Monoclinic Al3NP2 from first principles

Al3NP2 was derived from In3NP2 (Pm; itself made from InP by substitution) by replacing In by Al.

Method
The geometry is from r2SCAN (VASP, 520 eV cutoff) under symmetry constraints. Single-point runs followed with the hybrid PBE0 (VASP). Values from PBEsol (Quantum ESPRESSO) follow a separate relaxation.

Computing times, on virtual CPUs of a shared Intel Xeon server
Method | k-points | One run
r2SCAN (VASP) | 4×6×3 | not given
r2SCAN (GPAW) | 4×6×3 | 4.3 min on 6 CPUs
PBEsol (Quantum ESPRESSO) | 4×6×3 | not given
TPSS (VASP) | 4×6×3 | not given
PBE0 (VASP) | 2×3×2 | not given
One run is the wall time to compute the 12-atom cell from scratch, at fixed geometry with those k-points, plus any analysis of its bands, orbitals and charges, which differs between methods.

The formation energy's elemental references include orthorhombic P.

Structure
Monoclinic, Pm (No. 6), with a = 6.239 Å, b = 3.600 Å, c = 8.794 Å, β = 91.2°
N 1a (0.338, 0, 0.938), 1b (0.488, 1/2, 0.231)
P 1a (0.004, 0, 0.252), 1a (0.643, 0, 0.562), 1b (0.187, 1/2, 0.600), 1b (0.823, 1/2, 0.915)
Al 1a (0.038, 0, 0.991), 1a (0.623, 0, 0.296), 1a (0.346, 0, 0.719), 1b (0.466, 1/2, 0.013), 1b (0.214, 1/2, 0.332), 1b (0.831, 1/2, 0.651)

Properties
Property | r2SCAN | PBE0 | PBEsol
Band gap (eV) | 0.86 | 2.02 | 0.43
Formation energy (eV/atom) | −0.830 | n/a | −0.689
Volume per atom (Å³) | 16.45 | n/a | 16.39
Harmonic-mean electron mass (m_e) | 0.575 | n/a | n/a

In r2SCAN the gap is direct; the valence edge is mainly P p.

Stability
At 0 K, the machine-learned potential MACE-MPA-0 finds no imaginary vibration in a supercell of 48 atoms.